Relaxed structures: HfC

In HfC, every C atom was replaced by B or N. Each began in the structure of HfC, and the atoms and the lattice relaxed within its symmetry.

HfB (Fm-3m), relaxed in PBE (VASP):
{"group": "Fm-3m", "cell": {"a": 4.835}, "sites": [["B", "4b", 0, 0, 0.5], ["Hf", "4a", 0, 0, 0]]}

HfB (Fm-3m), relaxed in WC (SIESTA):
{"group": "Fm-3m", "cell": {"a": 4.801}, "sites": [["B", "4b", 0, 0, 0.5], ["Hf", "4a", 0, 0, 0]]}

HfB (Fm-3m), held on the lattice of HfC, relaxed in PBE (VASP):
{"group": "Fm-3m", "cell": {"a": 4.647}, "sites": [["B", "4b", 0, 0, 0.5], ["Hf", "4a", 0, 0, 0]]}

HfB (Fm-3m), held on the lattice of HfC, relaxed in WC (SIESTA):
{"group": "Fm-3m", "cell": {"a": 4.618}, "sites": [["B", "4b", 0, 0, 0.5], ["Hf", "4a", 0, 0, 0]]}
